Relaxed structures: BaSrGeO4

One point defect at a time was put into BaSrGeO4: O vacancy (site 3 of 3); O interstitial; Ba interstitial. The perfect cell has 28 atoms. Its lattice was held, and the atoms relaxed.

BaSrGeO4 (P21/m), relaxed in HSE06:
{"group": "P2_1/m", "cell": {"a": 5.868, "b": 6.0, "c": 7.209, "beta": 108.72}, "sites": [["Ba", "2e", 0.2063, 0.75, 0.4276], ["Ge", "2e", 0.2488, 0.25, 0.1879], ["O", "2e", 0.0599, 0.25, 0.3346], ["O", "2e", 0.0752, 0.25, 0.9399], ["O", "4f", 0.4495, 0.0221, 0.238], ["Sr", "2e", 0.3078, 0.75, 0.9655]]}

BaSrGeO4 (P21/m), relaxed in PBEsol:
{"group": "P2_1/m", "cell": {"a": 5.829, "b": 5.901, "c": 7.184, "beta": 108.86}, "sites": [["Ba", "2e", 0.2066, 0.75, 0.4278], ["Ge", "2e", 0.2521, 0.25, 0.1896], ["O", "2e", 0.062, 0.25, 0.3385], ["O", "2e", 0.0766, 0.25, 0.9381], ["O", "4f", 0.4563, 0.0173, 0.2406], ["Sr", "2e", 0.3052, 0.75, 0.9634]]}

BaSrGeO4 (P21/m), relaxed in r2SCAN+rVV10:
{"group": "P2_1/m", "cell": {"a": 5.777, "b": 5.875, "c": 7.27, "beta": 109.32}, "sites": [["Ba", "2e", 0.1987, 0.75, 0.426], ["Ge", "2e", 0.2605, 0.25, 0.1934], ["O", "2e", 0.0667, 0.25, 0.3362], ["O", "2e", 0.0889, 0.25, 0.9436], ["O", "4f", 0.4637, 0.0163, 0.2447], ["Sr", "2e", 0.3053, 0.75, 0.9662]]}

A neutral O vacancy (site 3 of 3) in BaSrGeO4 (P21/m), 28-atom cell, relaxed in HSE06:
27
Lattice="3.5511 0 6.8287 -5.8675 6.0002 -0.0022 -5.8675 -6.0002 -0.0022" pbc="T T T"
Sr -7.675 -1.702 0.226
Sr -1.837 -1.585 0.191
O -6.513 -4.248 0.318
O -6.515 1.829 0.411
Ge -4.735 -1.747 1.314
Ge -4.837 4.51 1.295
O -3.802 3.103 1.504
O -3.695 -0.292 1.766
O -9.67 -0.124 1.753
O -6.287 -1.539 2.279
O -0.436 -1.506 2.269
Ba -5.78 -4.454 2.916
Ba -5.623 1.414 2.886
Ba -2.516 4.575 3.873
Ba -2.446 -1.359 3.981
O -7.764 1.362 4.495
O -1.927 1.45 4.576
O -4.342 -3.104 4.949
O -4.443 2.869 5.078
O -4.412 0.131 5.34
O 1.416 0.142 5.25
Ge -3.375 -4.48 5.45
Ge -3.387 1.546 5.565
O -1.718 4.811 6.444
O -1.702 -1.179 6.488
Sr -6.377 1.24 6.537
Sr -0.499 1.196 6.653

A neutral O vacancy (site 3 of 3) in BaSrGeO4 (P21/m), 28-atom cell, relaxed in PBEsol:
27
Lattice="3.516 0 6.7933 -5.8294 5.9007 0.0081 -5.8294 -5.9007 0.0081" pbc="T T T"
Sr -1.818 -1.55 0.21
O -6.481 -4.181 0.344
Sr -7.626 -1.661 0.256
O -6.475 1.814 0.437
Ge -4.693 -1.74 1.324
Ge -4.792 4.438 1.305
O -3.755 3.022 1.538
O -3.631 -0.278 1.765
O -9.562 -0.094 1.757
O -6.246 -1.494 2.306
O -0.431 -1.446 2.286
Ba -5.751 -4.412 2.912
Ba -5.581 1.352 2.885
Ba -2.511 4.467 3.863
Ba -2.432 -1.372 3.974
O -7.721 1.372 4.462
O -1.921 1.448 4.538
O -4.377 -3.035 4.942
O -4.473 2.835 5.065
O 1.378 0.1 5.194
O -4.411 0.091 5.3
Ge -3.377 -4.409 5.424
Ge -3.385 1.517 5.544
O -1.711 4.734 6.402
O -1.703 -1.152 6.451
Sr -6.348 1.248 6.505
Sr -0.503 1.193 6.613

A neutral O vacancy (site 3 of 3) in BaSrGeO4 (P21/m), 28-atom cell, relaxed in r2SCAN:
27
Lattice="3.4985 0 6.8526 -5.8339 5.9375 0.0256 -5.8339 -5.9375 0.0256" pbc="T T T"
Sr -1.822 -1.538 0.203
O -6.524 -4.253 0.346
Sr -7.633 -1.653 0.273
O -6.498 1.797 0.438
Ge -4.784 4.468 1.333
Ge -4.683 -1.741 1.369
O -3.757 3.056 1.572
O -3.635 -0.28 1.793
O -9.57 -0.102 1.795
O -6.236 -1.491 2.329
O -0.414 -1.461 2.288
Ba -5.608 1.368 2.927
Ba -5.786 -4.45 2.951
Ba -2.507 4.486 3.916
Ba -2.427 -1.396 4.031
O -7.768 1.41 4.552
O -1.957 1.469 4.61
O -4.414 -3.061 5.028
O -4.494 2.849 5.139
O 1.361 0.111 5.217
O -4.429 0.107 5.361
Ge -3.418 -4.434 5.485
Ge -3.417 1.531 5.606
O -1.691 -1.196 6.544
O -1.706 4.74 6.492
Sr -6.374 1.271 6.6
Sr -0.516 1.221 6.692

A neutral O vacancy (site 3 of 3) in BaSrGeO4 (P21/m), 28-atom cell, relaxed in r2SCAN+rVV10:
27
Lattice="3.4336 0 6.8304 -5.777 5.8749 0.0517 -5.777 -5.8749 0.0517" pbc="T T T"
Sr -1.806 -1.503 0.204
Sr -7.56 -1.618 0.306
O -6.495 -4.241 0.368
O -6.455 1.768 0.465
Ge -4.619 -1.731 1.415
Ge -4.722 4.422 1.366
O -3.696 3.013 1.62
O -3.576 -0.264 1.82
O -9.453 -0.082 1.841
O -0.409 -1.445 2.291
O -6.173 -1.466 2.36
Ba -5.576 1.346 2.947
Ba 0.007 1.454 2.912
Ba -2.477 4.423 3.932
Ba -2.397 -1.407 4.048
O -7.723 1.426 4.578
O -1.964 1.47 4.615
O -4.439 -3.016 5.045
O -4.507 2.833 5.149
O 1.299 0.092 5.162
O -4.43 0.092 5.35
Ge -3.434 -4.388 5.476
Ge -3.425 1.516 5.605
O -1.694 4.673 6.496
O -1.675 -1.21 6.553
Sr -6.341 1.286 6.629
Sr -0.532 1.229 6.694

A neutral O interstitial in BaSrGeO4 (P21/m), 28-atom cell, relaxed in HSE06:
29
Lattice="3.5511 0 6.8287 -5.8675 6.0002 -0.0022 -5.8675 -6.0002 -0.0022" pbc="T T T"
Sr -1.902 -1.652 0.252
Sr -7.743 -1.529 0.298
O -6.428 1.702 0.284
O -6.426 -4.299 0.486
O -7.491 1.022 1.026
Ge -4.843 -1.47 1.323
Ge -4.884 4.443 1.365
O -3.79 -2.857 1.545
O -3.776 3.092 1.554
O -3.773 -0.135 1.759
O -9.805 -0.18 1.901
O -6.361 4.231 2.292
O -6.262 -1.6 2.353
Ba -5.719 1.521 2.94
Ba -5.625 -4.345 2.966
Ba -2.522 -1.526 3.932
Ba -2.511 4.649 3.946
O -7.733 1.449 4.636
O -1.822 1.532 4.551
O -4.364 0.119 5.148
O -4.386 2.888 5.083
O -4.356 -3.122 5.191
O 1.492 0.143 5.38
Ge -3.353 1.514 5.351
Ge -3.309 -4.474 5.636
O -1.748 -1.204 6.48
O -1.726 4.691 6.5
Sr -0.368 1.352 6.628
Sr -6.267 1.289 6.724

A neutral O interstitial in BaSrGeO4 (P21/m), 28-atom cell, relaxed in PBEsol:
29
Lattice="3.516 0 6.7933 -5.8294 5.9007 0.0081 -5.8294 -5.9007 0.0081" pbc="T T T"
Sr -1.88 -1.637 0.276
Sr -7.688 -1.51 0.328
O -6.379 1.727 0.303
O -6.389 -4.205 0.5
O -7.463 1.024 1.034
Ge -4.801 -1.445 1.338
Ge -4.834 4.37 1.377
O -3.751 -2.846 1.572
O -3.728 3.006 1.584
O -3.704 -0.115 1.773
O -9.683 -0.155 1.907
O -0.487 -1.706 2.317
O -6.226 -1.553 2.382
Ba -5.687 1.469 2.928
Ba -5.588 -4.305 2.96
Ba -2.514 -1.523 3.922
Ba -2.502 4.534 3.937
O -1.824 1.542 4.508
O -7.697 1.439 4.595
O -4.362 0.074 5.127
O -4.432 2.849 5.069
O -4.386 -3.057 5.163
O 1.451 0.099 5.332
Ge -3.359 1.487 5.325
Ge -3.313 -4.405 5.604
O -1.74 -1.153 6.447
O -1.714 4.622 6.463
Sr -0.387 1.326 6.583
Sr -6.244 1.27 6.676

A neutral O interstitial in BaSrGeO4 (P21/m), 28-atom cell, relaxed in r2SCAN:
29
Lattice="3.4985 0 6.8526 -5.8339 5.9375 0.0256 -5.8339 -5.9375 0.0256" pbc="T T T"
Sr -1.884 -1.63 0.273
Sr -7.701 -1.515 0.34
O -6.381 1.726 0.308
O -6.439 -4.264 0.494
O -7.473 1.034 1.052
Ge -4.797 -1.452 1.372
Ge -4.827 4.4 1.411
O -3.764 -2.853 1.602
O -3.735 3.038 1.633
O -3.71 -0.123 1.8
O -9.695 -0.161 1.948
O -6.308 4.24 2.348
O -6.22 -1.552 2.404
Ba -5.626 -4.351 2.997
Ba -5.702 1.477 2.978
Ba -2.508 -1.532 3.977
Ba -2.498 4.552 3.986
O -1.86 1.549 4.582
O -7.739 1.461 4.68
O -4.447 2.857 5.148
O -4.413 -3.083 5.228
O -4.376 0.088 5.2
O 1.433 0.109 5.359
Ge -3.384 1.498 5.403
Ge -3.352 -4.433 5.655
O -1.742 -1.181 6.543
O -1.703 4.629 6.557
Sr -0.398 1.352 6.667
Sr -6.28 1.289 6.771

A neutral O interstitial in BaSrGeO4 (P21/m), 28-atom cell, relaxed in r2SCAN+rVV10:
29
Lattice="3.4336 0 6.8304 -5.777 5.8749 0.0517 -5.777 -5.8749 0.0517" pbc="T T T"
Sr -1.866 -1.601 0.28
O -6.313 1.733 0.336
Sr -7.63 -1.506 0.369
O -6.42 -4.231 0.505
O -7.406 1.027 1.072
Ge -4.739 -1.436 1.41
Ge -4.764 4.355 1.448
O -3.717 -2.841 1.644
O -3.678 2.992 1.689
O -3.648 -0.11 1.831
O -9.571 -0.143 1.995
O -0.469 -1.649 2.33
O -6.165 -1.525 2.435
Ba -5.609 -4.333 3.008
Ba -5.664 1.451 3.001
Ba -2.481 -1.519 3.993
Ba -2.47 4.483 3.998
O -1.875 1.538 4.583
O -7.694 1.457 4.697
O -4.432 -3.039 5.218
O -4.377 0.071 5.211
O -4.465 2.834 5.165
O 1.367 0.087 5.304
Ge -3.392 1.484 5.415
Ge -3.37 -4.389 5.632
O -1.734 -1.17 6.553
O -1.685 4.567 6.563
Sr -0.42 1.348 6.668
Sr -6.261 1.284 6.787

A neutral Ba interstitial in BaSrGeO4 (P21/m), 28-atom cell, relaxed in HSE06:
29
Lattice="3.5511 0 6.8287 -5.8675 6.0002 -0.0022 -5.8675 -6.0002 -0.0022" pbc="T T T"
Sr -1.901 -1.153 0.074
O -7.034 -4.367 0.212
Sr -7.868 -1.802 0.213
O -6.069 1.768 0.624
Ge -4.815 -1.521 1.271
O -4.006 -3.057 1.433
Ge -4.919 4.492 1.416
O -3.727 3.227 1.643
O -3.632 -0.325 1.839
O -9.849 -0.056 1.754
O -6.342 -1.644 2.092
Ba -7.993 1.524 2.224
O -0.551 -1.607 2.324
Ba -5.928 -4.424 2.802
Ba -4.79 1.502 3.242
Ba -7.997 -1.568 4.086
Ba -2.341 -1.237 4.095
O -6.887 0.643 4.123
O -2.065 1.436 4.606
O 1.375 0.262 4.893
O -5.085 -3.045 5.082
Ge -3.616 -4.174 5.184
O -4.301 2.945 5.461
O -4.333 0.226 5.799
Ge -3.27 1.604 5.9
Sr -6.714 1.201 6.345
O -1.46 -1.14 6.411
Sr -0.321 1.361 6.597
O -1.787 4.764 6.567

A neutral Ba interstitial in BaSrGeO4 (P21/m), 28-atom cell, relaxed in PBEsol:
29
Lattice="3.516 0 6.7933 -5.8294 5.9007 0.0081 -5.8294 -5.9007 0.0081" pbc="T T T"
Sr -1.871 -1.116 0.107
O -6.957 -4.313 0.229
Sr -7.797 -1.786 0.224
O -6.002 1.747 0.644
Ge -4.795 -1.455 1.283
Ge -4.882 4.373 1.416
O -3.979 -2.993 1.495
O -3.658 3.122 1.65
O -3.579 -0.258 1.818
O -9.768 -0.066 1.778
O -6.325 -1.535 2.126
Ba -7.921 1.499 2.219
O -0.557 -1.632 2.336
Ba -5.895 -4.352 2.809
Ba -4.798 1.474 3.254
Ba -8.044 -1.536 4.062
Ba -2.383 -1.232 4.063
O -6.898 0.645 4.16
O -2.055 1.437 4.568
O 1.368 0.212 4.845
O -5.042 -2.974 5.031
Ge -3.559 -4.118 5.133
O -4.335 2.91 5.462
O -4.326 0.196 5.743
Ge -3.259 1.582 5.882
O -1.486 -1.127 6.365
Sr -6.67 1.2 6.359
Sr -0.317 1.349 6.536
O -1.775 4.654 6.521

A neutral Ba interstitial in BaSrGeO4 (P21/m), 28-atom cell, relaxed in r2SCAN:
29
Lattice="3.4985 0 6.8526 -5.8339 5.9375 0.0256 -5.8339 -5.9375 0.0256" pbc="T T T"
Sr -1.881 -1.126 0.085
O -6.988 -4.329 0.218
Sr -7.818 -1.793 0.241
O -6.025 1.754 0.65
Ge -4.782 -1.465 1.316
Ge -4.88 4.408 1.445
O -4.023 -3.018 1.54
O -3.668 3.158 1.686
O -9.796 -0.065 1.818
O -3.562 -0.287 1.854
O -6.318 -1.483 2.133
O -0.544 -1.637 2.337
Ba -7.933 1.506 2.271
Ba -0.107 1.537 2.813
Ba -4.794 1.466 3.292
Ba -8 -1.559 4.14
Ba -2.344 -1.249 4.129
O -6.9 0.656 4.229
O -2.1 1.446 4.646
O 1.337 0.235 4.882
O -5.102 -3.002 5.097
Ge -3.621 -4.129 5.191
O -4.378 2.902 5.548
O -4.336 0.194 5.83
Ge -3.295 1.587 5.957
Sr -6.695 1.228 6.439
O -1.44 -1.145 6.457
Sr -0.344 1.355 6.623
O -1.782 4.672 6.613

A neutral Ba interstitial in BaSrGeO4 (P21/m), 28-atom cell, relaxed in r2SCAN+rVV10:
29
Lattice="3.4336 0 6.8304 -5.777 5.8749 0.0517 -5.777 -5.8749 0.0517" pbc="T T T"
Sr -1.846 -1.095 0.065
O -6.915 -4.282 0.209
Sr -7.742 -1.78 0.27
O -5.958 1.74 0.677
Ge -4.721 -1.418 1.355
Ge -4.816 4.325 1.475
O -4.061 -3.001 1.635
O -3.592 3.09 1.739
O -3.46 -0.275 1.872
O -9.7 -0.072 1.869
O -6.264 -1.295 2.148
O -0.539 -1.654 2.333
Ba -7.861 1.504 2.299
Ba -0.17 1.474 2.794
Ba -4.779 1.404 3.315
Ba -2.291 -1.255 4.142
Ba -7.902 -1.561 4.17
O -6.902 0.685 4.299
O -2.121 1.435 4.653
O 1.271 0.228 4.831
Ge -3.634 -4.068 5.149
O -5.135 -2.955 5.083
O -4.423 2.859 5.582
O -4.328 0.166 5.825
Ge -3.305 1.568 5.97
O -1.392 -1.148 6.462
Sr -6.66 1.25 6.487
Sr -0.364 1.347 6.613
O -1.76 4.581 6.615
